Crystal record: PrFe4Ni5Sn2 (P4/mbm)

The starting structure is that of GdNi9In2 (P4/mbm), with Gd replaced by Pr, the Ni on one of its sites replaced by Fe, and In replaced by Sn.

Method
VASP relaxed the atoms and the lattice in PBE, with PBE PAW potentials (Fe_pv, Ni_pv, Sn_d, Pr_3), a 520 eV cutoff, Gaussian smearing of 0.1 eV and 3×3×6 k-points along the computed cell's own vectors. The spins are collinear and spin–orbit coupling is left out, so no moment has an orbital part. An atom's moment is the part within a sphere round it, so the atoms' moments needn't add up to the cell's. In a test, such moments on V to Ni lay typically 0.2 to 0.4 μB from measured ordered moments.

Computing times, on virtual CPUs of a shared server
Method | k-points | Work | Runs | Total CPU time
PBE (VASP) | 3×3×6 | 1 cell of 24 atoms, relaxed | 3 | 2.1 h
A total includes any relaxation, mostly from another method's geometry, and further runs for band edges, spin states, other properties or references, whose cells and meshes can differ.

The 4f electrons of Pr are frozen in the core, as in Pr³⁺, so no computed moment includes theirs. By Hund's rules the free ion has 3.2 μB, from spin and orbit together, and a crystal's field can lower that. The PBE formation energy is against the pure elements, each relaxed by the same method, and has no fitted corrections. In a test on known compounds, such values lay typically 0.05 eV per atom from measured enthalpies, and over 0.18 in one case of ten. It doesn't show whether the crystal is stable against other compounds.

Structure
The crystal is tetragonal (P4/mbm). Its 24-atom cell in fractional coordinates:
a, b, c = 8.385, 8.385, 4.892 Å; α, β, γ = 90°, 90°, 90°
Fe 0.8272 0.3272 0.7574
Fe 0.1728 0.6728 0.7574
Fe 0.3272 0.1728 0.7574
Fe 0.6728 0.8272 0.7574
Fe 0.1728 0.6728 0.2426
Fe 0.8272 0.3272 0.2426
Fe 0.6728 0.8272 0.2426
Fe 0.3272 0.1728 0.2426
Ni 0.5 0 0.5
Ni 0 0.5 0.5
Ni 0.7101 0.5687 0.5
Ni 0.2899 0.4313 0.5
Ni 0.2101 0.9313 0.5
Ni 0.7899 0.0687 0.5
Ni 0.4313 0.7101 0.5
Ni 0.5687 0.2899 0.5
Ni 0.0687 0.2101 0.5
Ni 0.9313 0.7899 0.5
Sn 0.6272 0.1272 0
Sn 0.3728 0.8728 0
Sn 0.1272 0.3728 0
Sn 0.8728 0.6272 0
Pr 0.5 0.5 0
Pr 0 0 0

Spin moments in μB, without the 4f electrons of Pr, in the same order of atoms:
PBE: 2.28 2.28 2.28 2.28 2.28 2.28 2.28 2.28 0.58 0.58 0.54 0.54 0.54 0.54 0.54 0.54 0.54 0.54 −0.08 −0.08 −0.08 −0.08 −0.15 −0.15

Results
Net spin moment of the 24-atom cell, without the 4f electrons of Pr: PBE gives 22.24 μB
Formation energy: PBE gives −0.112 eV/atom
Volume: PBE gives 14.33 Å³ per atom

In PBE the state given has parallel spins, and no gap or one of under 0.1 eV. Its spins started with sizes of 3 μB on Fe and 1.5 μB on Ni. The crystal was relaxed from a start with parallel spins. No other order was tried, so the true one is left open. The relaxation kept the symmetry of the atoms and their starting spins. Any distortions of under 0.02 Å were then averaged out.